Relaxed structures: IrTe2

In IrTe2, every Ir atom was replaced by Ti or Zr. Each began in the structure of IrTe2, and the atoms and the lattice relaxed within its symmetry.

ZrTe2 (P-3m1), held on the lattice of IrTe2, relaxed in rVV10:
{"group": "P-3m1", "cell": {"a": 4.016, "c": 5.565}, "sites": [["Te", "2d", "1/3", "2/3", 0.2916], ["Zr", "1a", 0, 0, 0]]}
